Crystal record: PbRhF6 (R-3)

PbRhF6 was derived from CaRhF6 (R-3) by replacing Ca by Pb.

Method
r2SCAN: meta-GGA DFT (our DFT code), gave the structure
PBEsol: plane-wave DFT (our DFT code), relaxed for itself
SevenNet-l3i5: machine-learned potential, relaxed for itself

Computing times, on virtual CPUs of a shared AMD EPYC server
Method | k-points | One run
r2SCAN (our DFT code) | 9×9×9 | 2.6 min on 1 CPU
PBEsol (our DFT code) | 9×9×9 | 83 s on 1 CPU
r2SCAN (our DFT code, second run) | 9×9×9 | 89 s on 1 CPU
HSE06 (VASP) | 5×5×5 | not given
SevenNet-l3i5 | n/a | under 1 s on 1 CPU
One run is the wall time to compute the 8-atom cell from scratch, at fixed geometry with those k-points, plus any analysis of its bands, orbitals and charges, which differs between methods.

r2SCAN often misses the gap of magnetic compounds like this one. The density of states is a broadened average over interpolated bands, and can be 20% or more from the value at the Fermi level itself. Bulk PbRhF6 was computed with parallel spins. At its relaxed geometry under PBEsol, the lower of two antiparallel starts ends within 15 meV per magnetic atom, so the true order is left open.

Structure
{"space_group": "R-3 (No. 148, hexagonal axes)", "abc_angstrom": [5.282, 5.282, 15.123], "angles": [90, 90, 120], "sites": [["F", "18f", 0.0221, 0.3908, 0.0925], ["Pb", "3a", 0, 0, 0], ["Rh", "3b", 0, 0, 0.5]]}

Stability
At 0 K, r2SCAN finds it unstable, with imaginary vibration at the zone centre (down to 95i cm⁻¹), though PBEsol finds no imaginary vibration at the zone centre.

Properties
Property | r2SCAN | PBEsol | SevenNet-l3i5
Formation energy (eV/atom) | −2.052 | −1.845 | −1.909
Spin moment per atom (μB) | 0.12 | 0.12 | n/a
Volume per atom (Å³) | 15.22 | 15.72 | 16.58
Bulk modulus (GPa) | n/a | 13 | 18
Density of states at E_F (states/eV per atom) | 0.70 | 0.83 | n/a
Shear modulus (GPa) | n/a | 10 | 11

It has no band gap in r2SCAN, and the states at the Fermi level are mainly Rh d and F p. The hybrid HSE06 in our DFT code has no result, as its electronic state failed the program's own checks. PBEsol+DMFT in the program w2dynamics has no result, as its self-consistent loop didn't settle.